Relaxed structures: LaS

Hydrostatic pressure was applied to LaS. The atoms and the lattice relaxed at each pressure.

LaS (Fm-3m), at 1.5 GPa, relaxed in PBEsol (VASP):
{"group": "Fm-3m", "cell": {"a": 5.773}, "sites": [["La", "4a", 0, 0, 0], ["S", "4b", 0, 0, 0.5]]}

LaS (Fm-3m), at 3 GPa, relaxed in PBEsol (VASP):
{"group": "Fm-3m", "cell": {"a": 5.744}, "sites": [["La", "4a", 0, 0, 0], ["S", "4b", 0, 0, 0.5]]}

LaS (Fm-3m), at 4.5 GPa, relaxed in PBEsol (VASP):
{"group": "Fm-3m", "cell": {"a": 5.717}, "sites": [["La", "4a", 0, 0, 0], ["S", "4b", 0, 0, 0.5]]}

LaS (Fm-3m), at 6 GPa, relaxed in PBEsol (VASP):
{"group": "Fm-3m", "cell": {"a": 5.691}, "sites": [["La", "4a", 0, 0, 0], ["S", "4b", 0, 0, 0.5]]}
